LaLu2Co2B2O3 (I4/mmm)

This crystal was built from LaY2Co2B2N3 (I4/mmm) by replacing N by O, then replacing Y by Lu.

r2SCAN: meta-GGA DFT (VASP), gave the structure
PBEsol: plane-wave DFT (VASP), relaxed for itself
PET-MAD-S 1.6: machine-learned potential, relaxed for itself
SOGGA: plane-wave DFT (VASP), relaxed for itself

Computing times, on virtual CPUs of a shared Intel Xeon server
Method | k-points | One run
r2SCAN (VASP) | 9×9×9 | not given
PBEsol (VASP) | 9×9×9 | not given
SOGGA (VASP) | 9×9×9 | not given
r2SCAN+rVV10 (VASP) | 9×9×9 | not given
PET-MAD-S 1.6 | n/a | under 1 s on 1 CPU
PBEsol+DMFT (w2dynamics) | 10×10×10 | 6.9 min on 8 CPUs
One run is the wall time to compute the 10-atom cell from scratch, at fixed geometry with those k-points, plus any analysis of its bands, orbitals and charges, which differs between methods. DMFT's k-points and times are for primitive cells, which can have fewer atoms, and one run covers its bands and all the iterations of its loop.

A machine-learned potential finds that this structure, once disturbed, distorts and gains at least 14 meV per atom. The properties listed below are for a state with no moment on Co. SOGGA is a GGA for solids, which keeps the gradient expansion to second order. The density of states is a broadened average over interpolated bands, and can be 20% or more from the value at the Fermi level itself.

The crystal is tetragonal (I4/mmm). Its primitive cell in extended XYZ format, in Å:
10
Lattice="0 -3.4956 0 -3.4956 0 0 1.7478 -1.7478 -10.135" pbc="T T T"
B -1.748 -1.748 -6.101
B 0 -3.496 -4.034
O -1.748 -1.748 0
O -1.748 -1.748 -7.748
O 0 -3.496 -2.387
Co -1.748 -3.496 -5.068
Co 0 -1.748 -5.068
Lu -1.748 -1.748 -2.913
Lu 0 -3.496 -7.222
La 0 0 0

Formation energy (eV/atom): r2SCAN gives −1.873, PBEsol gives −1.848, SOGGA gives −1.825
Volume per atom (Å³): r2SCAN gives 12.38, PBEsol gives 12.10, PET-MAD-S 1.6 gives 12.26, SOGGA gives 12.01
Bulk modulus (GPa): PET-MAD-S 1.6 gives 139
Density of states at E_F (states/eV per atom): r2SCAN gives 0.27, PBEsol gives 0.29, SOGGA gives 0.29

It has no band gap in r2SCAN, and the states at the Fermi level are mainly Co d and Lu d. Dynamical mean-field theory (PBEsol+DMFT in w2dynamics; U = 8.1 eV and J = 0.88 eV on Co d; a static U of 8 eV on O p; no 4f states) describes the paramagnet at 600 K. Such results depend on U and J, and some true Mott insulators stay metals. The paramagnet is a Fermi liquid. It has a mass enhancement of 1.1 and no large unscreened d moment.

At 0 K, PET-MAD-S 1.6 finds it unstable, with imaginary vibration at the zone centre (down to 113i cm⁻¹).